Relaxed structures: BaLa2Pt

One point defect at a time was put into BaLa2Pt: La vacancy; H interstitial. The perfect cell has 28 atoms. Its lattice was held, and the atoms relaxed.

BaLa2Pt (R-3m), relaxed in r2SCAN:
{"group": "R-3m", "cell": {"a": 4.313, "c": 31.229}, "sites": [["Ba", "3a", 0, 0, 0], ["La", "6c", 0, 0, 0.2165], ["Pt", "3b", 0, 0, 0.5]]}

BaLa2Pt (R-3m), relaxed in r2SCAN+D3(BJ)-ATM:
{"group": "R-3m", "cell": {"a": 4.282, "c": 30.833}, "sites": [["Ba", "3a", 0, 0, 0], ["La", "6c", 0, 0, 0.2175], ["Pt", "3b", 0, 0, 0.5]]}

A neutral La vacancy in BaLa2Pt (R-3m), 28-atom cell, relaxed in r2SCAN:
{"group": "R3", "cell": {"a": 11.41, "c": 31.229}, "sites": [["Ba", "3a", 0, 0, 0.0013], ["Ba", "9b", 0.052, 0.8105, 0.6664], ["Ba", "9b", 0.1422, 0.4295, 0.9966], ["La", "3a", 0, 0, 0.7827], ["La", "9b", 0.0336, 0.796, 0.4518], ["La", "9b", 0.0487, 0.812, 0.8812], ["La", "9b", 0.1397, 0.4298, 0.2149], ["La", "9b", 0.1515, 0.4393, 0.786], ["Pt", "3a", 0, 0, 0.4989], ["Pt", "9b", 0.046, 0.82, 0.1722], ["Pt", "9b", 0.1428, 0.4269, 0.4971]]}

A neutral La vacancy in BaLa2Pt (R-3m), 28-atom cell, relaxed in PBEsol:
{"group": "R3", "cell": {"a": 11.174, "c": 30.015}, "sites": [["Ba", "3a", 0, 0, 0.999], ["Ba", "9b", 0.0503, 0.808, 0.6656], ["Ba", "9b", 0.1431, 0.4318, 0.997], ["La", "3a", 0, 0, 0.7798], ["La", "9b", 0.025, 0.7905, 0.4517], ["La", "9b", 0.0543, 0.8132, 0.882], ["La", "9b", 0.1356, 0.4243, 0.217], ["La", "9b", 0.1526, 0.4395, 0.7829], ["Pt", "3a", 0, 0, 0.5012], ["Pt", "9b", 0.0428, 0.8359, 0.175], ["Pt", "9b", 0.1452, 0.4252, 0.4958]]}

A neutral La vacancy in BaLa2Pt (R-3m), 28-atom cell, relaxed in r2SCAN+D3(BJ)-ATM:
{"group": "R3", "cell": {"a": 11.328, "c": 30.833}, "sites": [["Ba", "3a", 0, 0, 0.9994], ["Ba", "9b", 0.0454, 0.2357, 0.6708], ["Ba", "9b", 0.142, 0.7181, 0.0005], ["La", "3a", 0, 0, 0.2191], ["La", "9b", 0.0423, 0.2401, 0.4509], ["La", "9b", 0.0458, 0.2251, 0.8818], ["La", "9b", 0.1257, 0.6932, 0.2145], ["La", "9b", 0.1472, 0.7187, 0.7857], ["Pt", "3a", 0, 0, 0.4993], ["Pt", "9b", 0.0519, 0.2411, 0.1713], ["Pt", "9b", 0.1638, 0.7109, 0.4916]]}

A neutral H interstitial in BaLa2Pt (R-3m), 28-atom cell, relaxed in r2SCAN:
{"group": "R3", "cell": {"a": 11.41, "c": 31.229}, "sites": [["Ba", "3a", 0, 0, 0.0008], ["Ba", "9b", 0.0454, 0.8051, 0.6704], ["Ba", "9b", 0.1392, 0.426, 0.0077], ["H", "3a", 0, 0, 0.9176], ["La", "3a", 0, 0, 0.2262], ["La", "3a", 0, 0, 0.7835], ["La", "9b", 0.0384, 0.8041, 0.4572], ["La", "9b", 0.0446, 0.8244, 0.8888], ["La", "9b", 0.1357, 0.4278, 0.2218], ["La", "9b", 0.1494, 0.4354, 0.7909], ["Pt", "3a", 0, 0, 0.5074], ["Pt", "9b", 0.0469, 0.8106, 0.1763], ["Pt", "9b", 0.1437, 0.429, 0.5005]]}

A neutral H interstitial in BaLa2Pt (R-3m), 28-atom cell, relaxed in PBEsol:
{"group": "R3", "cell": {"a": 11.174, "c": 30.015}, "sites": [["Ba", "3a", 0, 0, 0.9984], ["Ba", "9b", 0.0473, 0.8082, 0.6665], ["Ba", "9b", 0.1414, 0.4276, 0.0015], ["H", "3a", 0, 0, 0.9141], ["La", "3a", 0, 0, 0.2213], ["La", "3a", 0, 0, 0.7791], ["La", "9b", 0.0424, 0.8063, 0.449], ["La", "9b", 0.0454, 0.821, 0.8866], ["La", "9b", 0.14, 0.4284, 0.219], ["La", "9b", 0.1444, 0.4325, 0.7834], ["Pt", "3a", 0, 0, 0.5011], ["Pt", "9b", 0.0458, 0.8088, 0.1695], ["Pt", "9b", 0.1429, 0.4274, 0.4976]]}

A neutral H interstitial in BaLa2Pt (R-3m), 28-atom cell, relaxed in r2SCAN+D3(BJ)-ATM:
{"group": "R3", "cell": {"a": 11.328, "c": 30.833}, "sites": [["Ba", "3a", 0, 0, 0.0032], ["Ba", "9b", 0.0463, 0.2407, 0.664], ["Ba", "9b", 0.1381, 0.7119, 0.0011], ["H", "3a", 0, 0, 0.0869], ["La", "3a", 0, 0, 0.2222], ["La", "3a", 0, 0, 0.7777], ["La", "9b", 0.0411, 0.2386, 0.4489], ["La", "9b", 0.0468, 0.2315, 0.8817], ["La", "9b", 0.1374, 0.7049, 0.2156], ["La", "9b", 0.1571, 0.7117, 0.782], ["Pt", "3a", 0, 0, 0.4977], ["Pt", "9b", 0.0485, 0.2381, 0.1711], ["Pt", "9b", 0.1439, 0.7134, 0.4954]]}
